Relaxed structures: Mg4InGaSb2N8

In Mg4InGaSb2N8, every Sb atom was replaced by P, As, Nb or Bi. Each began in the structure of Mg4InGaSb2N8, and the atoms and the lattice relaxed within its symmetry.

Mg4InGaP2N8 (Pm), relaxed in PBEsol:
{"group": "Pm", "cell": {"a": 5.158, "b": 6.286, "c": 5.663, "beta": 90.19}, "sites": [["Ga", "1a", 0.5014, 0, 0.3564], ["In", "1b", 0.0036, 0.5, 0.6483], ["Mg", "2c", 0.4988, 0.2475, 0.8314], ["Mg", "2c", 0.9981, 0.2423, 0.1716], ["N", "1a", 0.3237, 0, 0.6555], ["N", "1a", 0.8804, 0, 0.3951], ["N", "1b", 0.4206, 0.5, 0.6091], ["N", "1b", 0.828, 0.5, 0.3119], ["N", "2c", 0.402, 0.2774, 0.1894], ["N", "2c", 0.9008, 0.2084, 0.8217], ["P", "1a", 0.0022, 0, 0.6676], ["P", "1b", 0.5103, 0.5, 0.3278]]}

Mg4InGaAs2N8 (Pm), relaxed in PBEsol:
{"group": "Pm", "cell": {"a": 5.267, "b": 6.463, "c": 5.784, "beta": 90.03}, "sites": [["As", "1a", 0.0024, 0, 0.6639], ["As", "1b", 0.5085, 0.5, 0.3306], ["Ga", "1a", 0.501, 0, 0.3504], ["In", "1b", 0.0024, 0.5, 0.6541], ["Mg", "2c", 0.4992, 0.2464, 0.8327], ["Mg", "2c", 0.9981, 0.2423, 0.1699], ["N", "1a", 0.3454, 0, 0.654], ["N", "1a", 0.8729, 0, 0.3747], ["N", "1b", 0.4117, 0.5, 0.6298], ["N", "1b", 0.8481, 0.5, 0.3147], ["N", "2c", 0.3966, 0.2632, 0.1838], ["N", "2c", 0.8947, 0.2203, 0.8276]]}

Mg4InGaNb2N8 (Pm), relaxed in PBEsol:
{"group": "Pm", "cell": {"a": 5.29, "b": 6.744, "c": 5.881, "beta": 90.03}, "sites": [["Ga", "1a", 0.4985, 0, 0.3348], ["In", "1b", 0.9989, 0.5, 0.6662], ["Mg", "2c", 0.4959, 0.2445, 0.8352], ["Mg", "2c", 0.9954, 0.243, 0.1689], ["N", "1a", 0.3665, 0, 0.6482], ["N", "1a", 0.8686, 0, 0.3535], ["N", "1b", 0.4092, 0.5, 0.6495], ["N", "1b", 0.8653, 0.5, 0.3214], ["N", "2c", 0.3959, 0.2501, 0.1825], ["N", "2c", 0.8929, 0.2322, 0.8305], ["Nb", "1a", 0.0004, 0, 0.6612], ["Nb", "1b", 0.5018, 0.5, 0.3309]]}

Mg4InGaBi2N8 (Pm), relaxed in PBEsol:
{"group": "Pm", "cell": {"a": 5.503, "b": 6.821, "c": 5.989, "beta": 90.2}, "sites": [["Bi", "1a", 0.9966, 0, 0.6573], ["Bi", "1b", 0.4958, 0.5, 0.3331], ["Ga", "1a", 0.4974, 0, 0.3349], ["In", "1b", 0.998, 0.5, 0.6698], ["Mg", "2c", 0.001, 0.2437, 0.1667], ["Mg", "2c", 0.4996, 0.2438, 0.8355], ["N", "1a", 0.1417, 0, 0.3312], ["N", "1a", 0.6086, 0, 0.6473], ["N", "1b", 0.1095, 0.5, 0.3244], ["N", "1b", 0.6056, 0.5, 0.6727], ["N", "2c", 0.1206, 0.2439, 0.8407], ["N", "2c", 0.6175, 0.2349, 0.1717]]}

Mg4InGaAs2N8 (Pm), held on the lattice of Mg4InGaSb2N8, relaxed in r2SCAN:
{"group": "Pm", "cell": {"a": 5.408, "b": 6.697, "c": 5.911, "beta": 90.05}, "sites": [["As", "1a", 0.9974, 0, 0.664], ["As", "1b", 0.491, 0.5, 0.3312], ["Ga", "1a", 0.4975, 0, 0.3548], ["In", "1b", 0.9972, 0.5, 0.6521], ["Mg", "2c", 0.0038, 0.2434, 0.1715], ["Mg", "2c", 0.5005, 0.2465, 0.8299], ["N", "1a", 0.127, 0, 0.377], ["N", "1a", 0.6578, 0, 0.6546], ["N", "1b", 0.1559, 0.5, 0.3153], ["N", "1b", 0.5892, 0.5, 0.6278], ["N", "2c", 0.1028, 0.2181, 0.8232], ["N", "2c", 0.6016, 0.2662, 0.187]]}

Mg4InGaAs2N8 (Pm), held on the lattice of Mg4InGaSb2N8, relaxed in PBEsol:
{"group": "Pm", "cell": {"a": 5.409, "b": 6.691, "c": 5.921, "beta": 90.06}, "sites": [["As", "1a", 0.9974, 0, 0.6635], ["As", "1b", 0.4912, 0.5, 0.3316], ["Ga", "1a", 0.4978, 0, 0.3546], ["In", "1b", 0.9972, 0.5, 0.6518], ["Mg", "2c", 0.0033, 0.2434, 0.1716], ["Mg", "2c", 0.5005, 0.2467, 0.8299], ["N", "1a", 0.1278, 0, 0.3764], ["N", "1a", 0.6573, 0, 0.6541], ["N", "1b", 0.1553, 0.5, 0.3164], ["N", "1b", 0.5906, 0.5, 0.6282], ["N", "2c", 0.1027, 0.2189, 0.8236], ["N", "2c", 0.6013, 0.2658, 0.1866]]}
